CsCrTe2O6 (P63mc)

The starting structure is that of RbScSe2O6 (P63mc), with Sc replaced by Cr, Rb replaced by Cs, and Se replaced by Te.

VASP relaxed the atoms and the lattice in PBE+U, with PBE PAW potentials (O, Cr_pv, Te, Cs_sv), a 520 eV cutoff, Gaussian smearing of 0.05 eV, U = 3.7 eV on Cr d and 5×5×2 k-points along the computed cell's own vectors. r2SCAN was run once at that geometry, with no U, from the same starting spins. Its potential for Cr has the 3p shell in the core. The spins are collinear and spin–orbit coupling is left out, so no moment has an orbital part. An atom's moment is the part within a sphere round it, so the atoms' moments needn't add up to the cell's. In a test, such moments on V to Ni lay typically 0.2 to 0.4 μB from measured ordered moments. In a test, a search of spin orders like the one below ended with antiparallel spins for three in four known antiferromagnets, and with parallel ones for seven in eight ferromagnets.

Computing times, on virtual CPUs of a shared Intel Xeon server
Method | k-points | Work | Runs | Total CPU time
PBE+U (VASP) | 5×5×2 | 1 cell of 20 atoms, relaxed | 3 | 43 min
r2SCAN (VASP) | 5×5×2 | 1 cell of 20 atoms, fixed geometry | 1 | 57 min
A total includes any relaxation, mostly from another method's geometry, and further runs for band edges, spin states, other properties or references, whose cells and meshes can differ.

The PBE+U formation energy is against the pure elements, each relaxed by the same method but with no U on Cr. It includes the fitted corrections of Wang et al. (2021) that the Materials Project uses: −0.687 eV for each O and −1.999 eV for each Cr. In a test on known compounds, such values lay typically 0.05 eV per atom from measured enthalpies, and over 0.18 in one case of ten. It doesn't show whether the crystal is stable against other compounds.

Property | Method and value
Net spin moment of the 20-atom cell | PBE+U gives 6.00 μB, r2SCAN gives 6.00 μB
Formation energy | PBE+U gives −1.831 eV/atom
Volume | PBE+U gives 19.06 Å³ per atom

In PBE+U the state given has parallel spins, and a gap at the computed k-points. Its spins started with sizes of 4 μB on Cr. The crystal was first relaxed from a start with parallel spins, and one other pattern of signs was then tried at that geometry. The first state is the one given. The other had antiparallel spins that cancel, and lay within 1 meV per atom of Cr of it, above or below. So small a difference leaves the true order open. The relaxation kept the symmetry of the atoms and their starting spins. Any distortions of under 0.02 Å were then averaged out.

The crystal is hexagonal (P63mc). Its 20-atom cell in extended XYZ format, in Å:
20
Lattice="5.7686 0 0 -2.8843 4.9958 0 0 0 13.2305" pbc="T T T"
O 2.884 0.025 4.062
O 1.42 2.511 10.677
O 4.304 2.485 4.062
O 0 4.97 10.677
O 1.464 2.485 4.062
O -1.42 2.511 10.677
O 2.884 3.348 6.417
O -1.457 4.172 13.032
O 1.427 0.824 6.417
O 0 1.648 13.032
O 4.342 0.824 6.417
O 1.457 4.172 13.032
Cr 2.884 1.665 5.288
Cr 0 3.331 11.903
Te 0 3.331 3.253
Te 2.884 1.665 9.869
Te 0 0 5.444
Te 0 0 12.059
Cs 0 3.331 7.726
Cs 2.884 1.665 1.111

Spin moments in μB, in the same order of atoms:
PBE+U: 0.00 0.00 0.00 0.00 0.00 0.00 −0.02 −0.02 −0.02 −0.02 −0.02 −0.02 2.93 2.93 0.00 0.00 0.02 0.02 0.00 0.00
r2SCAN: 0.00 0.00 0.00 0.00 0.00 0.00 0.00 0.00 0.00 0.00 0.00 0.00 2.87 2.87 0.00 0.00 0.02 0.02 0.00 0.00